Relaxed structures: In4AlP3As2

The amount of Zn in In4AlP3As2 was varied, by putting it in place of one In atom (site 4 of 4) in cells of 40 and 10 atoms. In each cell the atoms and the lattice relaxed.

Zn substituting for In (site 4 of 4) in In4AlP3As2 (R3m), 6.25% Zn, spin-polarized, relaxed in PBEsol:
40
Lattice="-4.1536 7.1436 0.0101 8.2634 -0.0254 -0.0101 -4.1184 2.3777 -16.9727" pbc="T T T"
Al 4.147 2.351 -16.966
Al 0.017 2.392 -16.931
Al -2.036 5.921 -16.925
Al 2.047 5.908 -16.931
P -4.126 4.753 -16.305
P -6.204 8.327 -16.302
P -2.07 8.314 -16.305
P 0.006 4.742 -16.227
Zn 0.015 4.737 -13.881
In -4.122 4.701 -13.747
In -6.24 8.348 -13.744
In -2.023 8.337 -13.747
As -1.926 3.645 -12.859
As 1.933 3.63 -12.866
As -0.01 6.963 -12.859
As -4.14 7.136 -12.805
In -2.057 3.571 -10.255
In 2.059 3.557 -10.263
In -0.011 7.115 -10.255
In -4.143 7.138 -10.193
P 4.13 2.361 -9.396
P -0.001 2.381 -9.341
P -2.074 5.943 -9.335
P 2.047 5.929 -9.341
In 4.134 2.359 -6.867
In 0.003 2.374 -6.82
In -2.072 5.942 -6.814
In 2.055 5.928 -6.82
As 2.071 1.186 -5.818
As 6.188 1.173 -5.825
As 4.118 4.731 -5.818
As -0.014 4.753 -5.792
In 2.074 1.182 -3.191
In 6.194 1.17 -3.197
In 4.123 4.731 -3.191
In -0.009 4.751 -3.164
P -2.078 3.57 -2.317
P 2.058 3.557 -2.321
P -4.153 7.143 -2.339
P -0.021 7.133 -2.317

Zn substituting for In (site 4 of 4) in In4AlP3As2 (R3m), 25% Zn, relaxed in PBEsol:
10
Lattice="-2.0406 3.5343 0 -4.0811 0 0 2.0405 1.1781 16.6954" pbc="T T T"
Al -2.041 3.534 0.185
P -4.081 2.356 0.803
Zn -4.081 2.356 3.184
As -2.041 1.178 3.875
In -2.041 1.178 6.477
P -2.041 3.534 7.412
In -2.041 3.534 9.926
As 0 2.356 10.985
In 0 2.356 13.615
P -2.041 1.178 14.492
